Cubic ZrAgZn2 from first principles

ZrAgZn2 was modelled from ScAgZn2 (Fm-3m) by replacing Sc by Zr.

The geometry is from r2SCAN (our DFT code, 500 eV cutoff) under symmetry constraints. Values from PBEsol (our DFT code) follow a separate relaxation.

Computing times, on virtual CPUs of a shared AMD EPYC server
Method | k-points | One run
r2SCAN (our DFT code) | 10×10×10 | 20 s on 1 CPU
PBEsol (our DFT code) | 10×10×10 | 10 s on 1 CPU
r2SCAN-L (VASP) | 10×10×10 | not given
rSCAN (GPAW) | 10×10×10 | not given
HSE06 (our DFT code) | 8×8×8 | 30 s on 4 CPUs
HSEsol+SOC (our DFT code) | 8×8×8 | 3.9 min on 12 CPUs
One run is the wall time to compute the 4-atom cell from scratch, at fixed geometry with those k-points, plus any analysis of its bands, orbitals and charges, which differs between methods.

The plasma energy is the unscreened one, from the bands' slopes on the Fermi surface, which was sampled on a fine grid of its own, and not on the k-mesh. It is not the plasmon's energy, which is shifted by transitions between bands. Among metals that have been measured, Drude fits to optical data mostly come within 10% of such values for simple and noble metals. They are up to about 40% lower for transition metals and their compounds, and lower still for strongly correlated ones. The resistivity is only the part that phonons cause in a perfect, ordered crystal, by the Boltzmann equation with harmonic phonons and no thermal expansion. ABINIT's is scaled to our DFT code's PBEsol plasma energy. In tests, half of 74 compounds measured 1.1 to 2 times r2SCAN's value, or 1.2 to 2.1 times PBEsol's, in part from their defects. A quarter measured more, carbides often several times as much, and a few about a third less than was computed.

The crystal is cubic (Fm-3m). Its primitive cell in fractional coordinates:
a, b, c = 4.544, 4.544, 4.544 Å; α, β, γ = 60°, 60°, 60°
Zr 0 0 0
Zn 0.25 0.25 0.25
Zn 0.75 0.75 0.75
Ag 0.5 0.5 0.5

Property | Method and value
Formation energy (eV/atom) | r2SCAN gives −0.179, PBEsol gives −0.205
Volume per atom (Å³) | r2SCAN gives 16.59, PBEsol gives 16.20
Resistivity from phonons at 300 K (mean over directions), in μΩ cm | r2SCAN gives 27.9, PBEsol gives 26.4
Drude plasma energy (mean over directions), in eV | r2SCAN gives 4.83, PBEsol gives 4.73

It has no band gap in r2SCAN, and the states at the Fermi level are mainly Zr d. It has none in HSE06 or HSEsol+SOC either.

At 0 K, r2SCAN finds no imaginary vibration in a supercell of 256 atoms.